Relaxed structures: Ga6TeSe5

One point defect at a time was put into a sheet of Ga6TeSe5: Ga vacancy (next to 1 Ga, 2 Se and 1 Te); Se vacancy (site 3 of 3). The perfect cell has 36 atoms. Its lattice was held, and the atoms relaxed.

A neutral Ga vacancy (next to 1 Ga, 2 Se and 1 Te) in a sheet of Ga6TeSe5, 36-atom cell, spin-polarized, relaxed in PBEsol (GPAW):
35
Lattice="-5.7022 9.8764 0 -5.7022 -9.8764 0 0 0 17.8828" pbc="T T F"
Se -9.346 1.188 6.42
Se -5.705 -5.42 6.483
Se -7.547 -2.231 6.483
Se -5.517 1.144 6.489
Se -7.469 4.527 6.489
Se -3.757 4.415 6.563
Se -3.714 -2.144 6.655
Se -1.724 1.094 6.839
Se -5.616 7.836 6.839
Ga -7.446 0.012 7.534
Ga -9.415 3.423 7.534
Ga -5.657 -3.266 7.721
Ga -5.664 3.314 7.705
Ga -7.551 -6.488 7.774
Ga -9.395 -3.296 7.774
Ga -3.755 0.027 7.863
Ga -11.072 0.192 7.861
Ga -7.556 6.611 7.863
Ga -3.92 -6.58 9.956
Ga -7.659 -0.104 9.956
Ga -5.741 -3.315 10.169
Ga -5.812 3.228 10.15
Ga -1.903 3.266 10.204
Ga -3.825 6.595 10.204
Ga -3.873 0.095 10.297
Ga -7.557 6.475 10.297
Te -10.252 0.665 10.384
Se -5.695 -5.516 11.297
Se -7.625 -2.174 11.297
Se -5.953 1.064 11.302
Se -7.757 4.189 11.302
Se -2.04 1.197 11.421
Se -5.686 7.511 11.421
Te -3.824 -2.208 11.598
Te -3.893 4.337 11.604

A neutral Se vacancy (site 3 of 3) in a sheet of Ga6TeSe5, 36-atom cell, relaxed in PBEsol (GPAW):
35
Lattice="-5.7022 9.8764 0 -5.7022 -9.8764 0 0 0 17.8828" pbc="T T F"
Se -5.702 1.097 6.502
Se -5.702 7.682 6.469
Se -7.534 -2.279 6.573
Se -3.869 -2.277 6.62
Se -9.541 1.196 6.62
Se -1.862 1.199 6.573
Se -7.71 4.372 6.573
Se -3.697 4.372 6.62
Ga -7.304 -6.427 7.728
Ga -4.087 -6.404 7.728
Ga -5.716 -3.63 7.728
Ga -9.512 -3.271 7.669
Ga -7.589 -0.01 7.671
Ga -3.8 0.018 7.671
Ga -0.014 -0.018 7.669
Ga -5.718 3.285 7.671
Ga -7.58 6.581 7.669
Ga -9.531 -3.212 10.107
Ga -0.056 -0.063 10.107
Ga -7.546 -0.038 10.109
Ga -3.797 0.068 10.109
Ga -5.763 3.262 10.109
Ga -7.52 6.568 10.107
Ga -7.462 -6.569 10.196
Ga -3.885 -6.47 10.196
Ga -5.76 -3.421 10.196
Se -7.608 -2.203 11.277
Se -5.702 1.097 11.278
Se -1.891 1.097 11.277
Se -7.607 4.398 11.277
Se -5.702 7.682 11.337
Se -5.702 -5.487 11.54
Te -3.794 -2.196 11.462
Te -9.508 1.092 11.462
Te -3.804 4.396 11.462
